Relaxed structures: WO2F2

In WO2F2, every F atom was replaced by Cl or Br. Each began in the structure of WO2F2, and the atoms and the lattice relaxed within its symmetry.

WO2F2 (Cmcm), relaxed in r2SCAN+rVV10 (our DFT code) (doubtful):
{"group": "Cmcm", "cell": {"a": 5.44, "b": 5.481, "c": 8.343}, "sites": [["F", "8f", 0, 0.2532, 0.5323], ["O", "8g", 0.2485, 0.0203, 0.25], ["W", "4c", 0, 0.1834, 0.75]]}

WO2F2 (Cmcm), relaxed in rVV10 (our DFT code):
{"group": "Cmcm", "cell": {"a": 5.512, "b": 5.551, "c": 8.527}, "sites": [["F", "8f", 0, 0.2534, 0.5335], ["O", "8g", 0.248, 0.0192, 0.25], ["W", "4c", 0, 0.1853, 0.75]]}

WO2F2 (Cmcm), relaxed in SCAN+rVV10 (VASP):
{"group": "Cmcm", "cell": {"a": 5.435, "b": 5.47, "c": 8.313}, "sites": [["F", "8f", 0, 0.2513, 0.53], ["O", "8g", 0.2492, 0.0228, 0.25], ["W", "4c", 0, 0.1828, 0.75]]}

WO2F2 (Cmcm), relaxed in LDA (SIESTA):
{"group": "Cmcm", "cell": {"a": 5.392, "b": 5.406, "c": 8.216}, "sites": [["F", "8f", 0, 0.254, 0.5273], ["O", "8g", 0.2491, 0.4814, 0.75], ["W", "4c", 0, 0.1948, 0.75]]}

WO2Cl2 (Cmcm), relaxed in r2SCAN+rVV10 (our DFT code):
{"group": "Cmcm", "cell": {"a": 5.42, "b": 5.451, "c": 13.966}, "sites": [["Cl", "8f", 0, 0.2492, 0.5881], ["O", "8g", 0.2483, 0.0306, 0.25], ["W", "4c", 0, 0.1778, 0.75]]}

WO2Cl2 (Cmcm), relaxed in rVV10 (our DFT code):
{"group": "Cmcm", "cell": {"a": 5.489, "b": 5.515, "c": 13.798}, "sites": [["Cl", "8f", 0, 0.2435, 0.584], ["O", "8g", 0.2482, 0.0366, 0.25], ["W", "4c", 0, 0.173, 0.75]]}

WO2Cl2 (Cmcm), relaxed in SCAN+rVV10 (VASP):
{"group": "Cmcm", "cell": {"a": 5.422, "b": 5.445, "c": 13.85}, "sites": [["Cl", "8f", 0, 0.2505, 0.5869], ["O", "8g", 0.2486, 0.0297, 0.25], ["W", "4c", 0, 0.1806, 0.75]]}

WO2Cl2 (Cmcm), relaxed in LDA (SIESTA):
{"group": "Cmcm", "cell": {"a": 5.371, "b": 5.374, "c": 13.421}, "sites": [["Cl", "8f", 0, 0.2464, 0.5815], ["O", "8g", 0.2491, 0.4695, 0.75], ["W", "4c", 0, 0.1894, 0.75]]}
